Relaxed structures: Pb2NbSnO6

In Pb2NbSnO6, every Sn atom was replaced by Ru or Hf. Each began in the structure of Pb2NbSnO6, and the atoms and the lattice relaxed within its symmetry.

Pb2NbSnO6 (P4/mmm), unstable to distortion according to a learned potential, relaxed in PBE (GPAW):
{"group": "P4/mmm", "cell": {"a": 4.122, "c": 8.244}, "sites": [["Nb", "1a", 0, 0, 0], ["O", "2e", 0, 0.5, 0.5], ["O", "2f", 0, 0.5, 0], ["O", "2g", 0, 0, 0.2399], ["Pb", "2h", 0.5, 0.5, 0.2542], ["Sn", "1b", 0, 0, 0.5]]}
